Relaxed structures: Ta3W2Fe

In Ta3W2Fe, one Fe atom in 4 was replaced by Al, Cu or Os. All runs used one cell of 24 atoms, in which the atoms and the lattice relaxed.

Ta3W2Fe (P4/mmm), spin-polarized, relaxed in r2SCAN:
{"group": "P4/mmm", "cell": {"a": 3.191, "c": 9.475}, "sites": [["Fe", "1d", 0.5, 0.5, 0.5], ["Ta", "1a", 0, 0, 0], ["Ta", "2g", 0, 0, 0.3417], ["W", "2h", 0.5, 0.5, 0.1723]]}

Ta3W2Fe (P4/mmm), spin-polarized, relaxed in PBEsol:
{"group": "P4/mmm", "cell": {"a": 3.164, "c": 9.416}, "sites": [["Fe", "1d", 0.5, 0.5, 0.5], ["Ta", "1a", 0, 0, 0], ["Ta", "2g", 0, 0, 0.3426], ["W", "2h", 0.5, 0.5, 0.1726]]}

Al substituting for Fe in Ta3W2Fe (P4/mmm), 1 in 4, spin-polarized, relaxed in r2SCAN:
{"group": "I4/mmm", "cell": {"a": 6.433, "c": 18.887}, "sites": [["Al", "2b", 0, 0, 0.5], ["Fe", "2a", 0, 0, 0], ["Fe", "4c", 0, 0.5, 0], ["Ta", "8f", 0.25, 0.25, 0.25], ["Ta", "16m", 0.2457, 0.2457, 0.0804], ["W", "4e", 0, 0, 0.1659], ["W", "4e", 0, 0, 0.3393], ["W", "8g", 0, 0.5, 0.1641]]}

Al substituting for Fe in Ta3W2Fe (P4/mmm), 1 in 4, spin-polarized, relaxed in PBEsol:
{"group": "I4/mmm", "cell": {"a": 6.388, "c": 18.724}, "sites": [["Al", "2b", 0, 0, 0.5], ["Fe", "2a", 0, 0, 0], ["Fe", "4c", 0, 0.5, 0], ["Ta", "8f", 0.25, 0.25, 0.25], ["Ta", "16m", 0.2448, 0.2448, 0.0799], ["W", "4e", 0, 0, 0.1657], ["W", "4e", 0, 0, 0.34], ["W", "8g", 0, 0.5, 0.164]]}

Cu substituting for Fe in Ta3W2Fe (P4/mmm), 1 in 4, spin-polarized, relaxed in r2SCAN:
{"group": "I4/mmm", "cell": {"a": 6.406, "c": 18.866}, "sites": [["Cu", "2b", 0, 0, 0.5], ["Fe", "2a", 0, 0, 0], ["Fe", "4c", 0, 0.5, 0], ["Ta", "8f", 0.25, 0.25, 0.25], ["Ta", "16m", 0.2485, 0.2485, 0.0793], ["W", "4e", 0, 0, 0.1648], ["W", "4e", 0, 0, 0.3372], ["W", "8g", 0, 0.5, 0.1636]]}

Cu substituting for Fe in Ta3W2Fe (P4/mmm), 1 in 4, spin-polarized, relaxed in PBEsol:
{"group": "I4/mmm", "cell": {"a": 6.356, "c": 18.745}, "sites": [["Cu", "2b", 0, 0, 0.5], ["Fe", "2a", 0, 0, 0], ["Fe", "4c", 0, 0.5, 0], ["Ta", "8f", 0.25, 0.25, 0.25], ["Ta", "16m", 0.2481, 0.2481, 0.0788], ["W", "4e", 0, 0, 0.1646], ["W", "4e", 0, 0, 0.3376], ["W", "8g", 0, 0.5, 0.1634]]}

Os substituting for Fe in Ta3W2Fe (P4/mmm), 1 in 4, spin-polarized, relaxed in r2SCAN:
{"group": "I4/mmm", "cell": {"a": 6.392, "c": 19.055}, "sites": [["Fe", "2a", 0, 0, 0], ["Fe", "4c", 0, 0.5, 0], ["Os", "2b", 0, 0, 0.5], ["Ta", "8f", 0.25, 0.25, 0.25], ["Ta", "16m", 0.2485, 0.2485, 0.0801], ["W", "4e", 0, 0, 0.1644], ["W", "4e", 0, 0, 0.3351], ["W", "8g", 0, 0.5, 0.1643]]}

Os substituting for Fe in Ta3W2Fe (P4/mmm), 1 in 4, spin-polarized, relaxed in PBEsol:
{"group": "I4/mmm", "cell": {"a": 6.345, "c": 18.935}, "sites": [["Fe", "2a", 0, 0, 0], ["Fe", "4c", 0, 0.5, 0], ["Os", "2b", 0, 0, 0.5], ["Ta", "8f", 0.25, 0.25, 0.25], ["Ta", "16m", 0.248, 0.248, 0.0798], ["W", "4e", 0, 0, 0.1644], ["W", "4e", 0, 0, 0.3353], ["W", "8g", 0, 0.5, 0.1641]]}
